Relaxed structures: Tc

Films of Tc with (10-10) faces were cut to different thicknesses. Each has the bulk's composition, and bare surfaces. The in-plane lattice was held at the bulk's, and all atoms relaxed.

The (10-10) surface of Tc (P63/mmc), 14.1 Å film, relaxed in PBEsol (Quantum ESPRESSO):
12
Lattice="2.723 0 0 0 4.3519 0 0 0 25.5754" pbc="T T F"
Tc 1.362 3.264 6.608
Tc 0 1.088 7.303
Tc 0 3.264 8.838
Tc 1.362 1.088 9.625
Tc 1.362 3.264 11.22
Tc 0 1.088 11.994
Tc 0 3.264 13.581
Tc 1.362 1.088 14.355
Tc 1.362 3.264 15.951
Tc 0 1.088 16.737
Tc 0 3.264 18.273
Tc 1.362 1.088 18.968
